Relaxed structures: Pb5S2SeTe2

Biaxial strain was applied to Pb5S2SeTe2 in the (110) plane. Positive strain is tensile. Indices refer to the conventional cell of the ordered crystal (I4mm). The atoms and the rest of the lattice relaxed, so that the only stress is the imposed one.

Pb5S2SeTe2 (I4mm), +1% biaxial strain in the (110) plane, relaxed in r2SCAN (VASP):
{"group": "Fmm2", "cell": {"a": 6.238, "b": 6.316, "c": 32.371}, "sites": [["Pb", "4a", 0, 0, 0.008], ["Pb", "4a", 0, 0, 0.2103], ["Pb", "4a", 0, 0, 0.4083], ["Pb", "4a", 0, 0, 0.5973], ["Pb", "4a", 0, 0, 0.8], ["S", "4a", 0, 0, 0.0925], ["S", "4a", 0, 0, 0.2959], ["Se", "4a", 0, 0, 0.4989], ["Te", "4a", 0, 0, 0.6937], ["Te", "4a", 0, 0, 0.8952]]}

Pb5S2SeTe2 (I4mm), +1% biaxial strain in the (110) plane, relaxed in PBEsol (VASP):
{"group": "Fmm2", "cell": {"a": 6.167, "b": 6.243, "c": 31.529}, "sites": [["Pb", "4a", 0, 0, 0.007], ["Pb", "4a", 0, 0, 0.2097], ["Pb", "4a", 0, 0, 0.4044], ["Pb", "4a", 0, 0, 0.5962], ["Pb", "4a", 0, 0, 0.8001], ["S", "4a", 0, 0, 0.0944], ["S", "4a", 0, 0, 0.2981], ["Se", "4a", 0, 0, 0.498], ["Te", "4a", 0, 0, 0.6946], ["Te", "4a", 0, 0, 0.8974]]}

Pb5S2SeTe2 (I4mm), +2% biaxial strain in the (110) plane, relaxed in r2SCAN (VASP):
{"group": "Fmm2", "cell": {"a": 6.221, "b": 6.379, "c": 32.691}, "sites": [["Pb", "4a", 0, 0, 0.0084], ["Pb", "4a", 0, 0, 0.2105], ["Pb", "4a", 0, 0, 0.4097], ["Pb", "4a", 0, 0, 0.5976], ["Pb", "4a", 0, 0, 0.8], ["S", "4a", 0, 0, 0.0918], ["S", "4a", 0, 0, 0.2951], ["Se", "4a", 0, 0, 0.4992], ["Te", "4a", 0, 0, 0.6933], ["Te", "4a", 0, 0, 0.8945]]}

Pb5S2SeTe2 (I4mm), +2% biaxial strain in the (110) plane, relaxed in PBEsol (VASP):
{"group": "Fmm2", "cell": {"a": 6.153, "b": 6.304, "c": 31.842}, "sites": [["Pb", "4a", 0, 0, 0.0072], ["Pb", "4a", 0, 0, 0.2105], ["Pb", "4a", 0, 0, 0.4062], ["Pb", "4a", 0, 0, 0.5964], ["Pb", "4a", 0, 0, 0.8], ["S", "4a", 0, 0, 0.0933], ["S", "4a", 0, 0, 0.2975], ["Se", "4a", 0, 0, 0.4983], ["Te", "4a", 0, 0, 0.6942], ["Te", "4a", 0, 0, 0.8964]]}

Pb5S2SeTe2 (I4mm), +3% biaxial strain in the (110) plane, relaxed in r2SCAN (VASP):
{"group": "Fmm2", "cell": {"a": 6.202, "b": 6.441, "c": 33.012}, "sites": [["Pb", "4a", 0, 0, 0.0089], ["Pb", "4a", 0, 0, 0.2107], ["Pb", "4a", 0, 0, 0.4109], ["Pb", "4a", 0, 0, 0.5979], ["Pb", "4a", 0, 0, 0.8], ["S", "4a", 0, 0, 0.0913], ["S", "4a", 0, 0, 0.2942], ["Se", "4a", 0, 0, 0.4996], ["Te", "4a", 0, 0, 0.6927], ["Te", "4a", 0, 0, 0.8937]]}

Pb5S2SeTe2 (I4mm), +3% biaxial strain in the (110) plane, relaxed in PBEsol (VASP):
{"group": "Fmm2", "cell": {"a": 6.137, "b": 6.366, "c": 32.154}, "sites": [["Pb", "4a", 0, 0, 0.0076], ["Pb", "4a", 0, 0, 0.2107], ["Pb", "4a", 0, 0, 0.408], ["Pb", "4a", 0, 0, 0.5968], ["Pb", "4a", 0, 0, 0.7999], ["S", "4a", 0, 0, 0.0925], ["S", "4a", 0, 0, 0.2965], ["Se", "4a", 0, 0, 0.4989], ["Te", "4a", 0, 0, 0.6938], ["Te", "4a", 0, 0, 0.8954]]}

Pb5S2SeTe2 (I4mm), +3% biaxial strain in the (110) plane, other dimensions held, relaxed in r2SCAN (VASP):
{"group": "Fmm2", "cell": {"a": 6.254, "b": 6.441, "c": 33.012}, "sites": [["Pb", "4a", 0, 0, 0.0089], ["Pb", "4a", 0, 0, 0.2105], ["Pb", "4a", 0, 0, 0.4107], ["Pb", "4a", 0, 0, 0.5979], ["Pb", "4a", 0, 0, 0.8001], ["S", "4a", 0, 0, 0.0913], ["S", "4a", 0, 0, 0.2941], ["Se", "4a", 0, 0, 0.4995], ["Te", "4a", 0, 0, 0.693], ["Te", "4a", 0, 0, 0.894]]}

Pb5S2SeTe2 (I4mm), +3% biaxial strain in the (110) plane, other dimensions held, relaxed in PBEsol (VASP):
{"group": "Fmm2", "cell": {"a": 6.181, "b": 6.366, "c": 32.154}, "sites": [["Pb", "4a", 0, 0, 0.0076], ["Pb", "4a", 0, 0, 0.2105], ["Pb", "4a", 0, 0, 0.4079], ["Pb", "4a", 0, 0, 0.5969], ["Pb", "4a", 0, 0, 0.7999], ["S", "4a", 0, 0, 0.0925], ["S", "4a", 0, 0, 0.2963], ["Se", "4a", 0, 0, 0.4989], ["Te", "4a", 0, 0, 0.694], ["Te", "4a", 0, 0, 0.8956]]}
